Relaxed structures: Sc6InAlN8

A uniaxial stress strained Sc6InAlN8 along [100]. Positive strain is tensile. Indices refer to the conventional cell of the ordered crystal (Pmmm). The atoms and the rest of the lattice relaxed, so that the only stress is the imposed one.

Sc6InAlN8 (Pmmm), -1.5% uniaxial strain along [100], relaxed in PBE (VASP):
{"group": "Pmmm", "cell": {"a": 3.135, "b": 6.347, "c": 9.084}, "sites": [["Al", "1c", 0, 0, 0.5], ["In", "1e", 0, 0.5, 0], ["N", "2o", 0.5, 0.2396, 0], ["N", "2p", 0.5, 0.2333, 0.5], ["N", "2q", 0, 0, 0.2578], ["N", "2r", 0, 0.5, 0.2615], ["Sc", "1a", 0, 0, 0], ["Sc", "1g", 0, 0.5, 0.5], ["Sc", "4v", 0.5, 0.2463, 0.2562]]}

Sc6InAlN8 (Pmmm), -0.75% uniaxial strain along [100], relaxed in PBE (VASP):
{"group": "Pmmm", "cell": {"a": 3.159, "b": 6.343, "c": 9.06}, "sites": [["Al", "1c", 0, 0, 0.5], ["In", "1e", 0, 0.5, 0], ["N", "2o", 0.5, 0.2393, 0], ["N", "2p", 0.5, 0.2339, 0.5], ["N", "2q", 0, 0, 0.2582], ["N", "2r", 0, 0.5, 0.2612], ["Sc", "1a", 0, 0, 0], ["Sc", "1g", 0, 0.5, 0.5], ["Sc", "4v", 0.5, 0.2463, 0.2562]]}

Sc6InAlN8 (Pmmm), +0.75% uniaxial strain along [100], relaxed in PBE (VASP):
{"group": "Pmmm", "cell": {"a": 3.207, "b": 6.337, "c": 9.011}, "sites": [["Al", "1c", 0, 0, 0.5], ["In", "1e", 0, 0.5, 0], ["N", "2o", 0.5, 0.2386, 0], ["N", "2p", 0.5, 0.2352, 0.5], ["N", "2q", 0, 0, 0.2592], ["N", "2r", 0, 0.5, 0.2605], ["Sc", "1a", 0, 0, 0], ["Sc", "1g", 0, 0.5, 0.5], ["Sc", "4v", 0.5, 0.2463, 0.2561]]}

Sc6InAlN8 (Pmmm), +1.5% uniaxial strain along [100], relaxed in PBE (VASP):
{"group": "Pmmm", "cell": {"a": 3.231, "b": 6.336, "c": 8.986}, "sites": [["Al", "1c", 0, 0, 0.5], ["In", "1e", 0, 0.5, 0], ["N", "2o", 0.5, 0.2382, 0], ["N", "2p", 0.5, 0.2359, 0.5], ["N", "2q", 0, 0, 0.2597], ["N", "2r", 0, 0.5, 0.2601], ["Sc", "1a", 0, 0, 0], ["Sc", "1g", 0, 0.5, 0.5], ["Sc", "4v", 0.5, 0.2463, 0.2561]]}

Sc6InAlN8 (Pmmm), +1.5% uniaxial strain along [100], other dimensions held, relaxed in PBE (VASP):
{"group": "Pmmm", "cell": {"a": 3.231, "b": 6.34, "c": 9.036}, "sites": [["Al", "1c", 0, 0, 0.5], ["In", "1e", 0, 0.5, 0], ["N", "2o", 0.5, 0.2385, 0], ["N", "2p", 0.5, 0.2356, 0.5], ["N", "2q", 0, 0, 0.2595], ["N", "2r", 0, 0.5, 0.2606], ["Sc", "1a", 0, 0, 0], ["Sc", "1g", 0, 0.5, 0.5], ["Sc", "4v", 0.5, 0.2463, 0.2563]]}
